Crystal record: Cs6ZnSe4 (P63mc)

This crystal was derived from K6ZnSe4 (P63mc) by replacing K by Cs.

How was it computed?
PBE: plane-wave DFT (VASP), gave the structure
PET-OMat-S: machine-learned potential, relaxed for itself
rSCAN: meta-GGA DFT (VASP), at the PBE geometry

Computing times, on virtual CPUs of a shared server
Method | k-points | Work | Runs | Total CPU time
PBE (VASP) | 3×3×3 | 5 cells of 22 atoms, relaxed | 43 | 6.9 h
rSCAN (VASP) | 3×3×3 | 3 cells of 22 atoms, fixed geometry | 10 | 4 h
PET-OMat-S | n/a | 5 cells of 22 atoms, relaxed, some with phonons and elastic constants | 436 | 3 min
This crystal was computed as one of a series. A total includes any relaxation, mostly from another method's geometry, and further runs for band edges, spin states, other properties or references, whose cells and meshes can differ.

Where are the atoms?
Hexagonal, P63mc (No. 186), with a = 11.056 Å, c = 8.820 Å
Cs 6c (0.1461, 0.2923, 0.043), 6c (0.0594, 0.5297, 0.364)
Zn 2b (2/3, 1/3, 0.253)
Se 2b (1/3, 2/3, 0.049), 6c (0.4080, 0.2040, 0.162)

What is known of its stability?
At 0 K, PET-OMat-S finds no imaginary vibration in a supercell of 44 atoms.

What does the calculation predict?
Property | Method and value
Band gap (eV) | PBE gives 1.46, rSCAN gives 1.77
Formation energy (eV/atom) | PBE gives −1.057, PET-OMat-S gives −1.063
Volume per atom (Å³) | PBE gives 42.44, PET-OMat-S gives 42.51
Bulk modulus (GPa) | PET-OMat-S gives 15
Harmonic-mean electron mass (m_e) | PBE gives 0.307
Harmonic-mean hole mass (m_e) | PBE gives 1.73

In PBE the gap is direct; the valence edge is mainly Se p; the conduction edge is mainly Cs s and Se s.